Relaxed structures: Cs3MnH5

In Cs3MnH5, one Cs atom in 12 (8-fold site) was replaced by K, Rb or Ba. All runs used one cell of 36 atoms, in which the atoms and the lattice relaxed.

Cs3MnH5 (I4/mcm), spin-polarized, relaxed in HSE06:
{"group": "I4/mcm", "cell": {"a": 8.39, "c": 12.656}, "sites": [["Cs", "4a", 0, 0, 0.25], ["Cs", "8h", 0.181, 0.319, 0.5], ["H", "4c", 0, 0, 0], ["H", "16l", 0.1206, 0.3794, 0.1641], ["Mn", "4b", 0, 0.5, 0.25]]}

K substituting for Cs (8-fold site) in Cs3MnH5 (I4/mcm), 1 in 12, spin-polarized, relaxed in HSE06:
{"group": "Amm2", "cell": {"a": 12.598, "b": 11.76, "c": 11.782}, "sites": [["Cs", "2a", 0, 0, 0.6795], ["Cs", "2b", 0.5, 0, 0.1822], ["Cs", "2b", 0.5, 0, 0.8208], ["Cs", "4d", 0, 0.1815, 0.9991], ["Cs", "4e", 0.5, 0.1798, 0.5018], ["Cs", "8f", 0.2484, 0.2471, 0.2518], ["H", "4c", 0.1622, 0, 0.1262], ["H", "4c", 0.1622, 0, 0.8819], ["H", "4c", 0.3261, 0, 0.6212], ["H", "4c", 0.3381, 0, 0.3798], ["H", "4d", 0, 0.2364, 0.2514], ["H", "4e", 0.5, 0.2491, 0.7519], ["H", "8f", 0.1578, 0.12, 0.4901], ["H", "8f", 0.3345, 0.1216, 0.0034], ["K", "2a", 0, 0, 0.3119], ["Mn", "4c", 0.2452, 0, 0.4953], ["Mn", "4c", 0.2481, 0, 0.0038]]}

K substituting for Cs (8-fold site) in Cs3MnH5 (I4/mcm), 1 in 12, spin-polarized, relaxed in PBEsol:
{"group": "Amm2", "cell": {"a": 12.263, "b": 11.426, "c": 11.452}, "sites": [["Cs", "2a", 0, 0, 0.68], ["Cs", "2b", 0.5, 0, 0.1806], ["Cs", "2b", 0.5, 0, 0.8216], ["Cs", "4d", 0, 0.1795, 0.9997], ["Cs", "4e", 0.5, 0.1782, 0.5016], ["Cs", "8f", 0.2488, 0.2479, 0.2514], ["H", "4c", 0.1634, 0, 0.1255], ["H", "4c", 0.1637, 0, 0.881], ["H", "4c", 0.3262, 0, 0.6209], ["H", "4c", 0.3369, 0, 0.3795], ["H", "4d", 0, 0.2361, 0.2524], ["H", "4e", 0.5, 0.2496, 0.7517], ["H", "8f", 0.1576, 0.1195, 0.4911], ["H", "8f", 0.3345, 0.1217, 0.0025], ["K", "2a", 0, 0, 0.3154], ["Mn", "4c", 0.2451, 0, 0.4956], ["Mn", "4c", 0.2487, 0, 0.0032]]}

K substituting for Cs (8-fold site) in Cs3MnH5 (I4/mcm), 1 in 12, spin-polarized, relaxed in r2SCAN:
{"group": "Amm2", "cell": {"a": 12.508, "b": 11.677, "c": 11.694}, "sites": [["Cs", "2a", 0, 0, 0.6805], ["Cs", "2b", 0.5, 0, 0.1816], ["Cs", "2b", 0.5, 0, 0.8211], ["Cs", "4d", 0, 0.1806, 0.9996], ["Cs", "4e", 0.5, 0.179, 0.5017], ["Cs", "8f", 0.2485, 0.248, 0.2515], ["H", "4c", 0.1634, 0, 0.1255], ["H", "4c", 0.164, 0, 0.8818], ["H", "4c", 0.3249, 0, 0.6203], ["H", "4c", 0.3363, 0, 0.38], ["H", "4d", 0, 0.2355, 0.2523], ["H", "4e", 0.5, 0.2493, 0.7518], ["H", "8f", 0.1582, 0.1192, 0.4905], ["H", "8f", 0.3334, 0.1212, 0.0028], ["K", "2a", 0, 0, 0.3141], ["Mn", "4c", 0.2447, 0, 0.4952], ["Mn", "4c", 0.2483, 0, 0.0036]]}

K substituting for Cs (8-fold site) in Cs3MnH5 (I4/mcm), 1 in 12, spin-polarized, relaxed in r2SCAN+rVV10:
{"group": "Amm2", "cell": {"a": 12.384, "b": 11.508, "c": 11.514}, "sites": [["Cs", "2a", 0, 0, 0.6805], ["Cs", "2b", 0.5, 0, 0.181], ["Cs", "2b", 0.5, 0, 0.8217], ["Cs", "4d", 0, 0.1796, 0.9995], ["Cs", "4e", 0.5, 0.178, 0.5019], ["Cs", "8f", 0.2487, 0.2493, 0.2511], ["H", "4c", 0.163, 0, 0.1278], ["H", "4c", 0.1644, 0, 0.8798], ["H", "4c", 0.3248, 0, 0.6222], ["H", "4c", 0.3367, 0, 0.3781], ["H", "4d", 0, 0.2358, 0.2523], ["H", "4e", 0.5, 0.2494, 0.752], ["H", "8f", 0.1575, 0.1208, 0.4903], ["H", "8f", 0.3336, 0.1232, 0.0029], ["K", "2a", 0, 0, 0.3145], ["Mn", "4c", 0.2445, 0, 0.4949], ["Mn", "4c", 0.2484, 0, 0.004]]}

Rb substituting for Cs (8-fold site) in Cs3MnH5 (I4/mcm), 1 in 12, spin-polarized, relaxed in HSE06:
{"group": "Amm2", "cell": {"a": 12.623, "b": 11.813, "c": 11.814}, "sites": [["Cs", "2a", 0, 0, 0.6802], ["Cs", "2b", 0.5, 0, 0.182], ["Cs", "2b", 0.5, 0, 0.8202], ["Cs", "4d", 0, 0.1812, 0.9995], ["Cs", "4e", 0.5, 0.1804, 0.5012], ["Cs", "8f", 0.2491, 0.2485, 0.2513], ["H", "4c", 0.163, 0, 0.1242], ["H", "4c", 0.163, 0, 0.8811], ["H", "4c", 0.3298, 0, 0.621], ["H", "4c", 0.3377, 0, 0.3797], ["H", "4d", 0, 0.2435, 0.2505], ["H", "4e", 0.5, 0.2493, 0.7513], ["H", "8f", 0.1603, 0.1201, 0.4932], ["H", "8f", 0.335, 0.1211, 0.0023], ["Mn", "4c", 0.2472, 0, 0.4969], ["Mn", "4c", 0.2489, 0, 0.0024], ["Rb", "2a", 0, 0, 0.3153]]}

Rb substituting for Cs (8-fold site) in Cs3MnH5 (I4/mcm), 1 in 12, spin-polarized, relaxed in PBEsol:
{"group": "Amm2", "cell": {"a": 12.284, "b": 11.475, "c": 11.483}, "sites": [["Cs", "2a", 0, 0, 0.6799], ["Cs", "2b", 0.5, 0, 0.1804], ["Cs", "2b", 0.5, 0, 0.8212], ["Cs", "4d", 0, 0.1796, 0.9998], ["Cs", "4e", 0.5, 0.1789, 0.5011], ["Cs", "8f", 0.2494, 0.249, 0.2509], ["H", "4c", 0.164, 0, 0.1239], ["H", "4c", 0.1641, 0, 0.8806], ["H", "4c", 0.3297, 0, 0.621], ["H", "4c", 0.3368, 0, 0.3797], ["H", "4d", 0, 0.2432, 0.251], ["H", "4e", 0.5, 0.2496, 0.7511], ["H", "8f", 0.1606, 0.1199, 0.4941], ["H", "8f", 0.3348, 0.1212, 0.0016], ["Mn", "4c", 0.2473, 0, 0.4973], ["Mn", "4c", 0.2492, 0, 0.0021], ["Rb", "2a", 0, 0, 0.3171]]}

Rb substituting for Cs (8-fold site) in Cs3MnH5 (I4/mcm), 1 in 12, spin-polarized, relaxed in r2SCAN:
{"group": "Amm2", "cell": {"a": 12.532, "b": 11.726, "c": 11.728}, "sites": [["Cs", "2a", 0, 0, 0.6806], ["Cs", "2b", 0.5, 0, 0.1814], ["Cs", "2b", 0.5, 0, 0.8205], ["Cs", "4d", 0, 0.1805, 0.9998], ["Cs", "4e", 0.5, 0.1796, 0.5011], ["Cs", "8f", 0.2492, 0.2489, 0.2509], ["H", "4c", 0.1643, 0, 0.1238], ["H", "4c", 0.1645, 0, 0.8814], ["H", "4c", 0.3284, 0, 0.6204], ["H", "4c", 0.3361, 0, 0.38], ["H", "4d", 0, 0.2429, 0.251], ["H", "4e", 0.5, 0.2495, 0.7512], ["H", "8f", 0.161, 0.1195, 0.4935], ["H", "8f", 0.3339, 0.1207, 0.0019], ["Mn", "4c", 0.2469, 0, 0.4969], ["Mn", "4c", 0.249, 0, 0.0025], ["Rb", "2a", 0, 0, 0.3163]]}

Rb substituting for Cs (8-fold site) in Cs3MnH5 (I4/mcm), 1 in 12, spin-polarized, relaxed in r2SCAN+rVV10:
{"group": "Amm2", "cell": {"a": 12.411, "b": 11.549, "c": 11.544}, "sites": [["Cs", "2a", 0, 0, 0.6803], ["Cs", "2b", 0.5, 0, 0.1806], ["Cs", "2b", 0.5, 0, 0.8211], ["Cs", "4d", 0, 0.1796, 0.9997], ["Cs", "4e", 0.5, 0.1788, 0.5011], ["Cs", "8f", 0.2493, 0.2497, 0.2505], ["H", "4c", 0.1639, 0, 0.1259], ["H", "4c", 0.1647, 0, 0.8792], ["H", "4c", 0.3286, 0, 0.6224], ["H", "4c", 0.3363, 0, 0.3781], ["H", "4d", 0, 0.2429, 0.2511], ["H", "4e", 0.5, 0.2495, 0.7513], ["H", "8f", 0.1606, 0.1213, 0.4936], ["H", "8f", 0.3341, 0.1228, 0.002], ["Mn", "4c", 0.2468, 0, 0.4969], ["Mn", "4c", 0.2491, 0, 0.0026], ["Rb", "2a", 0, 0, 0.3169]]}

Ba substituting for Cs (8-fold site) in Cs3MnH5 (I4/mcm), 1 in 12, spin-polarized, relaxed in HSE06:
{"group": "Amm2", "cell": {"a": 12.398, "b": 11.809, "c": 11.924}, "sites": [["Ba", "2a", 0, 0, 0.3189], ["Cs", "2a", 0, 0, 0.686], ["Cs", "2b", 0.5, 0, 0.1896], ["Cs", "2b", 0.5, 0, 0.8309], ["Cs", "4d", 0, 0.1826, 0.9971], ["Cs", "4e", 0.5, 0.1774, 0.5069], ["Cs", "8f", 0.2499, 0.2485, 0.2544], ["H", "4c", 0.1469, 0, 0.1256], ["H", "4c", 0.1637, 0, 0.8863], ["H", "4c", 0.3036, 0, 0.6171], ["H", "4c", 0.3468, 0, 0.3861], ["H", "4d", 0, 0.2257, 0.2503], ["H", "4e", 0.5, 0.2444, 0.7577], ["H", "8f", 0.1411, 0.1137, 0.4644], ["H", "8f", 0.3309, 0.122, 0.0142], ["Mn", "4c", 0.2365, 0, 0.4818], ["Mn", "4c", 0.2439, 0, 0.0122]]}

Ba substituting for Cs (8-fold site) in Cs3MnH5 (I4/mcm), 1 in 12, spin-polarized, relaxed in PBEsol:
{"group": "Amm2", "cell": {"a": 12.064, "b": 11.492, "c": 11.48}, "sites": [["Ba", "2a", 0, 0, 0.3179], ["Cs", "2a", 0, 0, 0.6861], ["Cs", "2b", 0.5, 0, 0.1848], ["Cs", "2b", 0.5, 0, 0.8301], ["Cs", "4d", 0, 0.1812, 0.9973], ["Cs", "4e", 0.5, 0.1756, 0.5047], ["Cs", "8f", 0.2515, 0.2486, 0.7536], ["H", "4c", 0.1499, 0, 0.1294], ["H", "4c", 0.1614, 0, 0.8869], ["H", "4c", 0.3115, 0, 0.6179], ["H", "4c", 0.3372, 0, 0.3795], ["H", "4d", 0, 0.2243, 0.2516], ["H", "4e", 0.5, 0.2465, 0.7558], ["H", "8f", 0.1406, 0.1118, 0.4693], ["H", "8f", 0.3306, 0.122, 0.0112], ["Mn", "4c", 0.237, 0, 0.487], ["Mn", "4c", 0.2441, 0, 0.0121]]}

Ba substituting for Cs (8-fold site) in Cs3MnH5 (I4/mcm), 1 in 12, spin-polarized, relaxed in r2SCAN:
{"group": "Amm2", "cell": {"a": 12.318, "b": 11.749, "c": 11.769}, "sites": [["Ba", "2a", 0, 0, 0.3197], ["Cs", "2a", 0, 0, 0.6857], ["Cs", "2b", 0.5, 0, 0.1868], ["Cs", "2b", 0.5, 0, 0.8289], ["Cs", "4d", 0, 0.1819, 0.9971], ["Cs", "4e", 0.5, 0.1767, 0.5056], ["Cs", "8f", 0.2506, 0.2496, 0.7539], ["H", "4c", 0.1482, 0, 0.1259], ["H", "4c", 0.1634, 0, 0.8865], ["H", "4c", 0.3071, 0, 0.6171], ["H", "4c", 0.3414, 0, 0.3828], ["H", "4d", 0, 0.2242, 0.2515], ["H", "4e", 0.5, 0.2458, 0.7566], ["H", "8f", 0.1424, 0.1125, 0.4691], ["H", "8f", 0.329, 0.1216, 0.0122], ["Mn", "4c", 0.2373, 0, 0.4842], ["Mn", "4c", 0.2436, 0, 0.0118]]}

Ba substituting for Cs (8-fold site) in Cs3MnH5 (I4/mcm), 1 in 12, spin-polarized, relaxed in r2SCAN+rVV10:
{"group": "Amm2", "cell": {"a": 12.208, "b": 11.584, "c": 11.569}, "sites": [["Ba", "2a", 0, 0, 0.3204], ["Cs", "2a", 0, 0, 0.6863], ["Cs", "2b", 0.5, 0, 0.1851], ["Cs", "2b", 0.5, 0, 0.8273], ["Cs", "4d", 0, 0.181, 0.9967], ["Cs", "4e", 0.5, 0.1764, 0.505], ["Cs", "8f", 0.2507, 0.2477, 0.7529], ["H", "4c", 0.1479, 0, 0.1274], ["H", "4c", 0.1637, 0, 0.8838], ["H", "4c", 0.3113, 0, 0.6194], ["H", "4c", 0.3412, 0, 0.3804], ["H", "4d", 0, 0.225, 0.2514], ["H", "4e", 0.5, 0.2467, 0.7559], ["H", "8f", 0.1432, 0.1142, 0.4729], ["H", "8f", 0.3291, 0.1237, 0.0108], ["Mn", "4c", 0.2388, 0, 0.4857], ["Mn", "4c", 0.2439, 0, 0.0114]]}
